Relaxed structures: Sc5Si2Bi

One point defect at a time was put into Sc5Si2Bi: Bi vacancy; Si-on-Bi antisite; Sc-on-Bi antisite. The perfect cell has 32 atoms. Its lattice was held, and the atoms relaxed.

Sc5Si2Bi (Fmmm), relaxed in r2SCAN:
{"group": "Fmmm", "cell": {"a": 10.343, "b": 10.343, "c": 12.748}, "sites": [["Bi", "8f", 0.25, 0.25, 0.25], ["Sc", "8e", 0.25, 0.25, 0], ["Sc", "16m", 0, 0.1547, 0.3616], ["Sc", "16n", 0.155, 0, 0.1382], ["Si", "8g", 0.1444, 0, 0.5], ["Si", "8h", 0, 0.1447, 0]]}

Sc5Si2Bi (Fmmm), relaxed in PBEsol:
{"group": "Fmmm", "cell": {"a": 10.184, "b": 10.184, "c": 12.714}, "sites": [["Bi", "8f", 0.25, 0.25, 0.25], ["Sc", "8e", 0.25, 0.25, 0], ["Sc", "16m", 0, 0.1586, 0.361], ["Sc", "16n", 0.1589, 0, 0.1387], ["Si", "8g", 0.1384, 0, 0.5], ["Si", "8h", 0, 0.1387, 0]]}

Sc5Si2Bi (Fmmm), relaxed in r2SCAN+D3(BJ):
{"group": "Fmmm", "cell": {"a": 10.271, "b": 10.271, "c": 12.658}, "sites": [["Bi", "8f", 0.25, 0.25, 0.25], ["Sc", "8e", 0.25, 0.25, 0], ["Sc", "16m", 0, 0.1552, 0.3608], ["Sc", "16n", 0.1556, 0, 0.1389], ["Si", "8g", 0.143, 0, 0.5], ["Si", "8h", 0, 0.1433, 0]]}

A neutral Bi vacancy in Sc5Si2Bi (Fmmm), 32-atom cell, relaxed in r2SCAN:
{"group": "C222", "cell": {"a": 10.343, "b": 12.748, "c": 10.343}, "sites": [["Bi", "2b", 0, 0.5, 0], ["Bi", "2c", 0, 0.5, 0.5], ["Bi", "2d", 0, 0, 0.5], ["Sc", "4g", 0, 0.2466, 0], ["Sc", "4h", 0, 0.2514, 0.5], ["Sc", "8l", 0.0941, 0.1122, 0.2493], ["Sc", "8l", 0.0971, 0.389, 0.2483], ["Sc", "8l", 0.2485, 0.1088, 0.9054], ["Sc", "8l", 0.2488, 0.1119, 0.5972], ["Si", "4k", 0.25, 0.25, 0.102], ["Si", "4k", 0.25, 0.25, 0.3945], ["Si", "8l", 0.1054, 0.2515, 0.7519]]}

A neutral Bi vacancy in Sc5Si2Bi (Fmmm), 32-atom cell, relaxed in PBEsol:
{"group": "C222", "cell": {"a": 10.184, "b": 12.714, "c": 10.184}, "sites": [["Bi", "2b", 0, 0.5, 0], ["Bi", "2c", 0, 0.5, 0.5], ["Bi", "2d", 0, 0, 0.5], ["Sc", "4g", 0, 0.2521, 0], ["Sc", "4h", 0, 0.2513, 0.5], ["Sc", "8l", 0.0877, 0.1119, 0.2462], ["Sc", "8l", 0.0945, 0.3905, 0.249], ["Sc", "8l", 0.2437, 0.1079, 0.9106], ["Sc", "8l", 0.248, 0.1115, 0.5931], ["Si", "4k", 0.25, 0.25, 0.1093], ["Si", "4k", 0.25, 0.25, 0.3876], ["Si", "8l", 0.1124, 0.2531, 0.7523]]}

A neutral Bi vacancy in Sc5Si2Bi (Fmmm), 32-atom cell, relaxed in r2SCAN+D3(BJ):
{"group": "C222", "cell": {"a": 10.271, "b": 12.658, "c": 10.271}, "sites": [["Bi", "2b", 0, 0.5, 0], ["Bi", "2c", 0, 0.5, 0.5], ["Bi", "2d", 0, 0, 0.5], ["Sc", "4g", 0, 0.2466, 0], ["Sc", "4h", 0, 0.2513, 0.5], ["Sc", "8l", 0.0929, 0.1113, 0.2484], ["Sc", "8l", 0.0967, 0.3898, 0.2483], ["Sc", "8l", 0.2474, 0.1076, 0.9062], ["Sc", "8l", 0.2488, 0.1111, 0.5967], ["Si", "4k", 0.25, 0.25, 0.1032], ["Si", "4k", 0.25, 0.25, 0.393], ["Si", "8l", 0.1071, 0.2519, 0.7521]]}

A neutral Si-on-Bi antisite in Sc5Si2Bi (Fmmm), 32-atom cell, relaxed in r2SCAN:
{"group": "C222", "cell": {"a": 10.343, "b": 12.748, "c": 10.343}, "sites": [["Bi", "2b", 0, 0.5, 0], ["Bi", "2c", 0, 0.5, 0.5], ["Bi", "2d", 0, 0, 0.5], ["Sc", "4g", 0, 0.2438, 0], ["Sc", "4h", 0, 0.249, 0.5], ["Sc", "8l", 0.0906, 0.1087, 0.2396], ["Sc", "8l", 0.0947, 0.3881, 0.2487], ["Sc", "8l", 0.2409, 0.1073, 0.9081], ["Sc", "8l", 0.2498, 0.3873, 0.5944], ["Si", "2a", 0, 0, 0], ["Si", "4k", 0.25, 0.25, 0.1061], ["Si", "4k", 0.25, 0.25, 0.39], ["Si", "8l", 0.1085, 0.2515, 0.7506]]}

A neutral Si-on-Bi antisite in Sc5Si2Bi (Fmmm), 32-atom cell, relaxed in PBEsol:
{"group": "C222", "cell": {"a": 10.184, "b": 12.714, "c": 10.184}, "sites": [["Bi", "2b", 0, 0.5, 0], ["Bi", "2c", 0, 0.5, 0.5], ["Bi", "2d", 0, 0, 0.5], ["Sc", "4g", 0, 0.2457, 0], ["Sc", "4h", 0, 0.2489, 0.5], ["Sc", "8l", 0.0867, 0.1083, 0.2393], ["Sc", "8l", 0.0906, 0.3889, 0.2493], ["Sc", "8l", 0.2402, 0.1067, 0.9121], ["Sc", "8l", 0.2497, 0.3878, 0.5901], ["Si", "2a", 0, 0, 0], ["Si", "4k", 0.25, 0.25, 0.1123], ["Si", "4k", 0.25, 0.25, 0.384], ["Si", "8l", 0.1145, 0.2516, 0.751]]}

A neutral Si-on-Bi antisite in Sc5Si2Bi (Fmmm), 32-atom cell, relaxed in r2SCAN+D3(BJ):
{"group": "C222", "cell": {"a": 10.271, "b": 12.658, "c": 10.271}, "sites": [["Bi", "2b", 0, 0.5, 0], ["Bi", "2c", 0, 0.5, 0.5], ["Bi", "2d", 0, 0, 0.5], ["Sc", "4g", 0, 0.2434, 0], ["Sc", "4h", 0, 0.2491, 0.5], ["Sc", "8l", 0.0901, 0.1081, 0.2399], ["Sc", "8l", 0.0941, 0.3888, 0.2487], ["Sc", "8l", 0.2412, 0.1067, 0.9086], ["Sc", "8l", 0.2498, 0.388, 0.5937], ["Si", "2a", 0, 0, 0], ["Si", "4k", 0.25, 0.25, 0.1075], ["Si", "4k", 0.25, 0.25, 0.3887], ["Si", "8l", 0.1099, 0.2515, 0.7506]]}

A neutral Sc-on-Bi antisite in Sc5Si2Bi (Fmmm), 32-atom cell, relaxed in r2SCAN:
{"group": "C222", "cell": {"a": 10.343, "b": 12.748, "c": 10.343}, "sites": [["Bi", "2b", 0, 0.5, 0], ["Bi", "2c", 0, 0.5, 0.5], ["Bi", "2d", 0, 0, 0.5], ["Sc", "2a", 0, 0, 0], ["Sc", "4g", 0, 0.2518, 0], ["Sc", "4h", 0, 0.2533, 0.5], ["Sc", "8l", 0.0891, 0.1149, 0.2487], ["Sc", "8l", 0.1009, 0.3912, 0.2491], ["Sc", "8l", 0.2446, 0.113, 0.905], ["Sc", "8l", 0.2454, 0.1117, 0.595], ["Si", "4k", 0.25, 0.25, 0.1045], ["Si", "4k", 0.25, 0.25, 0.3952], ["Si", "8l", 0.1047, 0.2571, 0.749]]}

A neutral Sc-on-Bi antisite in Sc5Si2Bi (Fmmm), 32-atom cell, relaxed in PBEsol:
{"group": "C222", "cell": {"a": 10.184, "b": 12.714, "c": 10.184}, "sites": [["Bi", "2b", 0, 0.5, 0], ["Bi", "2c", 0, 0.5, 0.5], ["Bi", "2d", 0, 0, 0.5], ["Sc", "2a", 0, 0, 0], ["Sc", "4g", 0, 0.2502, 0], ["Sc", "4h", 0, 0.2526, 0.5], ["Sc", "8l", 0.0864, 0.1138, 0.2491], ["Sc", "8l", 0.0956, 0.391, 0.2491], ["Sc", "8l", 0.246, 0.1117, 0.9086], ["Sc", "8l", 0.2463, 0.1111, 0.5909], ["Si", "4k", 0.25, 0.25, 0.1108], ["Si", "4k", 0.25, 0.25, 0.3889], ["Si", "8l", 0.1116, 0.2553, 0.7493]]}

A neutral Sc-on-Bi antisite in Sc5Si2Bi (Fmmm), 32-atom cell, relaxed in r2SCAN+D3(BJ):
{"group": "C222", "cell": {"a": 10.271, "b": 12.658, "c": 10.271}, "sites": [["Bi", "2b", 0, 0.5, 0], ["Bi", "2c", 0, 0.5, 0.5], ["Bi", "2d", 0, 0, 0.5], ["Sc", "2a", 0, 0, 0], ["Sc", "4g", 0, 0.252, 0], ["Sc", "4h", 0, 0.2532, 0.5], ["Sc", "8l", 0.0886, 0.1141, 0.2485], ["Sc", "8l", 0.1005, 0.3921, 0.249], ["Sc", "8l", 0.2444, 0.1122, 0.9055], ["Sc", "8l", 0.2455, 0.1112, 0.5943], ["Si", "4k", 0.25, 0.25, 0.1056], ["Si", "4k", 0.25, 0.25, 0.3937], ["Si", "8l", 0.1058, 0.2571, 0.7491]]}
